Relaxed structures: Sb2STe2

Hydrostatic pressure was applied to Sb2STe2. The atoms and the lattice relaxed at each pressure.

Sb2STe2 (Cm), unstable to distortion according to a learned potential, relaxed in r2SCAN+D3(BJ) (VASP):
{"group": "Cm", "cell": {"a": 15.04, "b": 4.097, "c": 9.836, "beta": 95.39}, "sites": [["S", "2a", 0.0591, 0.5, 0.3471], ["S", "2a", 0.1518, 0.5, 0.9846], ["Sb", "2a", 0.024, 0, 0.8027], ["Sb", "2a", 0.2266, 0, 0.1738], ["Sb", "2a", 0.2645, 0.5, 0.8165], ["Sb", "2a", 0.4861, 0.5, 0.2253], ["Te", "2a", 0.1669, 0, 0.6377], ["Te", "2a", 0.3207, 0.5, 0.3582], ["Te", "2a", 0.3696, 0, 0.0104], ["Te", "2a", 0.4307, 0, 0.6437]]}

Sb2STe2 (Cm), unstable to distortion according to a learned potential, relaxed in rev-vdW-DF2 (VASP):
{"group": "Cm", "cell": {"a": 15.05, "b": 4.133, "c": 9.528, "beta": 95.15}, "sites": [["S", "2a", 0.0596, 0.5, 0.3555], ["S", "2a", 0.1501, 0.5, 0.9821], ["Sb", "2a", 0.0286, 0, 0.8091], ["Sb", "2a", 0.2232, 0, 0.1796], ["Sb", "2a", 0.2666, 0.5, 0.8044], ["Sb", "2a", 0.4854, 0.5, 0.2257], ["Te", "2a", 0.1669, 0, 0.6224], ["Te", "2a", 0.3191, 0.5, 0.3703], ["Te", "2a", 0.3691, 0, 0.0083], ["Te", "2a", 0.4315, 0, 0.6425]]}

Sb2STe2 (Cm), unstable to distortion according to a learned potential, relaxed in LDA (SIESTA) (doubtful: it relaxed to a cell whose proportions differ from the given one's by over 8%):
{"group": "Cm", "cell": {"a": 14.763, "b": 4.101, "c": 9.081, "beta": 95.09}, "sites": [["S", "2a", 0.0607, 0.5, 0.3686], ["S", "2a", 0.1484, 0.5, 0.9813], ["Sb", "2a", 0.0317, 0, 0.8152], ["Sb", "2a", 0.2169, 0, 0.1843], ["Sb", "2a", 0.2701, 0.5, 0.792], ["Sb", "2a", 0.4862, 0.5, 0.2249], ["Te", "2a", 0.1671, 0, 0.6084], ["Te", "2a", 0.3169, 0.5, 0.3794], ["Te", "2a", 0.3688, 0, 0.0083], ["Te", "2a", 0.4332, 0, 0.6375]]}

Sb2STe2 (Cm), at 1.5 GPa, relaxed in r2SCAN+D3(BJ) (VASP):
{"group": "Cm", "cell": {"a": 14.822, "b": 4.077, "c": 9.448, "beta": 94.93}, "sites": [["S", "2a", 0.0604, 0.5, 0.3513], ["S", "2a", 0.1502, 0.5, 0.9843], ["Sb", "2a", 0.0261, 0, 0.8067], ["Sb", "2a", 0.2231, 0, 0.1808], ["Sb", "2a", 0.266, 0.5, 0.808], ["Sb", "2a", 0.4868, 0.5, 0.2234], ["Te", "2a", 0.167, 0, 0.6259], ["Te", "2a", 0.3202, 0.5, 0.3683], ["Te", "2a", 0.3688, 0, 0.0102], ["Te", "2a", 0.4314, 0, 0.6412]]}

Sb2STe2 (Cm), at 1.5 GPa, relaxed in rev-vdW-DF2 (VASP):
{"group": "Cm", "cell": {"a": 14.849, "b": 4.105, "c": 9.25, "beta": 94.72}, "sites": [["S", "2a", 0.0607, 0.5, 0.3584], ["S", "2a", 0.1489, 0.5, 0.9832], ["Sb", "2a", 0.0293, 0, 0.8132], ["Sb", "2a", 0.2203, 0, 0.1851], ["Sb", "2a", 0.2678, 0.5, 0.7979], ["Sb", "2a", 0.4865, 0.5, 0.2224], ["Te", "2a", 0.1665, 0, 0.6145], ["Te", "2a", 0.3193, 0.5, 0.3771], ["Te", "2a", 0.3687, 0, 0.0081], ["Te", "2a", 0.4321, 0, 0.6401]]}

Sb2STe2 (Cm), at 1.5 GPa, relaxed in LDA (SIESTA):
{"group": "Cm", "cell": {"a": 14.605, "b": 4.075, "c": 8.957, "beta": 94.83}, "sites": [["S", "2a", 0.0623, 0.5, 0.369], ["S", "2a", 0.1472, 0.5, 0.9827], ["Sb", "2a", 0.0313, 0, 0.8174], ["Sb", "2a", 0.2154, 0, 0.1869], ["Sb", "2a", 0.2704, 0.5, 0.7898], ["Sb", "2a", 0.4871, 0.5, 0.2222], ["Te", "2a", 0.1666, 0, 0.6057], ["Te", "2a", 0.3173, 0.5, 0.3819], ["Te", "2a", 0.3691, 0, 0.0088], ["Te", "2a", 0.4333, 0, 0.6354]]}

Sb2STe2 (Cm), at 3 GPa, relaxed in r2SCAN+D3(BJ) (VASP):
{"group": "Cm", "cell": {"a": 14.654, "b": 4.056, "c": 9.216, "beta": 94.7}, "sites": [["S", "2a", 0.061, 0.5, 0.3541], ["S", "2a", 0.1491, 0.5, 0.9843], ["Sb", "2a", 0.0273, 0, 0.8104], ["Sb", "2a", 0.2209, 0, 0.1849], ["Sb", "2a", 0.2671, 0.5, 0.8024], ["Sb", "2a", 0.4875, 0.5, 0.2212], ["Te", "2a", 0.1667, 0, 0.6192], ["Te", "2a", 0.3203, 0.5, 0.3739], ["Te", "2a", 0.3685, 0, 0.0099], ["Te", "2a", 0.4317, 0, 0.6398]]}

Sb2STe2 (Cm), at 3 GPa, relaxed in rev-vdW-DF2 (VASP):
{"group": "Cm", "cell": {"a": 14.688, "b": 4.079, "c": 9.08, "beta": 94.48}, "sites": [["S", "2a", 0.0615, 0.5, 0.3603], ["S", "2a", 0.148, 0.5, 0.984], ["Sb", "2a", 0.0296, 0, 0.8166], ["Sb", "2a", 0.2184, 0, 0.1884], ["Sb", "2a", 0.2687, 0.5, 0.7936], ["Sb", "2a", 0.4872, 0.5, 0.2198], ["Te", "2a", 0.166, 0, 0.6099], ["Te", "2a", 0.3196, 0.5, 0.3809], ["Te", "2a", 0.3687, 0, 0.0081], ["Te", "2a", 0.4324, 0, 0.6384]]}

Sb2STe2 (Cm), at 3 GPa, relaxed in LDA (SIESTA):
{"group": "Cm", "cell": {"a": 14.471, "b": 4.051, "c": 8.864, "beta": 94.61}, "sites": [["S", "2a", 0.0634, 0.5, 0.3692], ["S", "2a", 0.1463, 0.5, 0.9839], ["Sb", "2a", 0.0309, 0, 0.8193], ["Sb", "2a", 0.2142, 0, 0.1889], ["Sb", "2a", 0.2708, 0.5, 0.7881], ["Sb", "2a", 0.4876, 0.5, 0.2201], ["Te", "2a", 0.1664, 0, 0.6038], ["Te", "2a", 0.3175, 0.5, 0.3838], ["Te", "2a", 0.3694, 0, 0.0092], ["Te", "2a", 0.4336, 0, 0.6337]]}

Sb2STe2 (Cm), at 4.5 GPa, relaxed in r2SCAN+D3(BJ) (VASP):
{"group": "Cm", "cell": {"a": 14.511, "b": 4.037, "c": 9.057, "beta": 94.6}, "sites": [["S", "2a", 0.0615, 0.5, 0.3563], ["S", "2a", 0.1484, 0.5, 0.9843], ["Sb", "2a", 0.0279, 0, 0.8134], ["Sb", "2a", 0.2193, 0, 0.1874], ["Sb", "2a", 0.268, 0.5, 0.7984], ["Sb", "2a", 0.4881, 0.5, 0.2194], ["Te", "2a", 0.1662, 0, 0.6148], ["Te", "2a", 0.3203, 0.5, 0.3775], ["Te", "2a", 0.3685, 0, 0.0098], ["Te", "2a", 0.4318, 0, 0.6387]]}

Sb2STe2 (Cm), at 4.5 GPa, relaxed in rev-vdW-DF2 (VASP):
{"group": "Cm", "cell": {"a": 14.551, "b": 4.054, "c": 8.958, "beta": 94.31}, "sites": [["S", "2a", 0.0622, 0.5, 0.3618], ["S", "2a", 0.1474, 0.5, 0.9846], ["Sb", "2a", 0.0297, 0, 0.8193], ["Sb", "2a", 0.217, 0, 0.1905], ["Sb", "2a", 0.2694, 0.5, 0.7904], ["Sb", "2a", 0.4876, 0.5, 0.2178], ["Te", "2a", 0.1655, 0, 0.6068], ["Te", "2a", 0.3197, 0.5, 0.3835], ["Te", "2a", 0.3688, 0, 0.0081], ["Te", "2a", 0.4327, 0, 0.6371]]}

Sb2STe2 (Cm), at 4.5 GPa, relaxed in LDA (SIESTA):
{"group": "Cm", "cell": {"a": 14.363, "b": 4.027, "c": 8.787, "beta": 94.45}, "sites": [["S", "2a", 0.0642, 0.5, 0.3693], ["S", "2a", 0.1456, 0.5, 0.985], ["Sb", "2a", 0.0306, 0, 0.821], ["Sb", "2a", 0.2134, 0, 0.1905], ["Sb", "2a", 0.2711, 0.5, 0.7867], ["Sb", "2a", 0.4879, 0.5, 0.2183], ["Te", "2a", 0.1659, 0, 0.6022], ["Te", "2a", 0.3179, 0.5, 0.3852], ["Te", "2a", 0.3696, 0, 0.0094], ["Te", "2a", 0.4337, 0, 0.6325]]}

Sb2STe2 (Cm), at 6 GPa, relaxed in r2SCAN+D3(BJ) (VASP):
{"group": "Cm", "cell": {"a": 14.39, "b": 4.017, "c": 8.936, "beta": 94.51}, "sites": [["S", "2a", 0.0619, 0.5, 0.358], ["S", "2a", 0.1479, 0.5, 0.9844], ["Sb", "2a", 0.0283, 0, 0.8162], ["Sb", "2a", 0.218, 0, 0.1894], ["Sb", "2a", 0.2688, 0.5, 0.7951], ["Sb", "2a", 0.4885, 0.5, 0.2177], ["Te", "2a", 0.1657, 0, 0.6115], ["Te", "2a", 0.3203, 0.5, 0.3802], ["Te", "2a", 0.3686, 0, 0.0098], ["Te", "2a", 0.432, 0, 0.6377]]}

Sb2STe2 (Cm), at 6 GPa, relaxed in rev-vdW-DF2 (VASP):
{"group": "Cm", "cell": {"a": 14.434, "b": 4.03, "c": 8.862, "beta": 94.18}, "sites": [["S", "2a", 0.0627, 0.5, 0.3628], ["S", "2a", 0.1469, 0.5, 0.9852], ["Sb", "2a", 0.0299, 0, 0.8217], ["Sb", "2a", 0.216, 0, 0.1922], ["Sb", "2a", 0.2701, 0.5, 0.7878], ["Sb", "2a", 0.4879, 0.5, 0.2161], ["Te", "2a", 0.165, 0, 0.6044], ["Te", "2a", 0.3198, 0.5, 0.3856], ["Te", "2a", 0.3689, 0, 0.0082], ["Te", "2a", 0.4329, 0, 0.6361]]}

Sb2STe2 (Cm), at 6 GPa, relaxed in LDA (SIESTA):
{"group": "Cm", "cell": {"a": 14.266, "b": 4.006, "c": 8.717, "beta": 94.32}, "sites": [["S", "2a", 0.0649, 0.5, 0.3693], ["S", "2a", 0.1451, 0.5, 0.9858], ["Sb", "2a", 0.0305, 0, 0.8226], ["Sb", "2a", 0.2128, 0, 0.192], ["Sb", "2a", 0.2713, 0.5, 0.7853], ["Sb", "2a", 0.4882, 0.5, 0.2167], ["Te", "2a", 0.1655, 0, 0.6009], ["Te", "2a", 0.3183, 0.5, 0.3864], ["Te", "2a", 0.3697, 0, 0.0095], ["Te", "2a", 0.4339, 0, 0.6316]]}
